MoTiCN (P4/mmm)

This crystal was built from VTiCN (P4/mmm; itself made from TiN by substitution) by replacing V by Mo.

Method
LDA: plane-wave DFT (GPAW), gave the structure
PET-OMat-S: machine-learned potential, relaxed for itself

Computing times, on virtual CPUs of a shared server
Method | k-points | One run
LDA (GPAW) | 13×13×9 | 4.2 min on 2 CPUs
LAK (VASP) | 13×13×9 | not given
PET-OMat-S | n/a | under 1 s on 1 CPU
One run is the wall time to compute the 4-atom cell from scratch, at fixed geometry with those k-points, plus any analysis of its bands, orbitals and charges, which differs between methods.

A machine-learned potential finds that this structure, once disturbed, distorts and gains at least 43 meV per atom. The density of states is a broadened average over interpolated bands, and can be 20% or more from the value at the Fermi level itself. The formation energy's elemental references include diamond-cubic C. The Fermi velocity is from interpolated bands, which at times puts it 10 to 20% too low.

Structure
data_MoTiCN
_symmetry_space_group_name_H-M 'P4/mmm'
_symmetry_Int_Tables_number 123
_cell_length_a 3.006
_cell_length_b 3.006
_cell_length_c 4.231
_cell_angle_alpha 90
_cell_angle_beta 90
_cell_angle_gamma 90
loop_
_atom_site_label
_atom_site_fract_x
_atom_site_fract_y
_atom_site_fract_z
C1 0 0 0.5
N1 0.5 0.5 0
Ti1 0.5 0.5 0.5
Mo1 0 0 0

Stability
At 0 K, PET-OMat-S finds it unstable, with imaginary vibration in a supercell of 32 atoms (down to 276i cm⁻¹).

Properties
Property | Method and value
Formation energy (eV/atom) | LDA gives −0.885, PET-OMat-S gives −0.653
Volume per atom (Å³) | LDA gives 9.56, PET-OMat-S gives 10.08
Bulk modulus (GPa) | PET-OMat-S gives 284
Density of states at E_F (states/eV per atom) | LDA gives 0.50
Mean Fermi velocity (10⁵ m/s) | LDA gives 6.3

It has no band gap in LDA, and the states at the Fermi level are mainly Mo d and Ti d.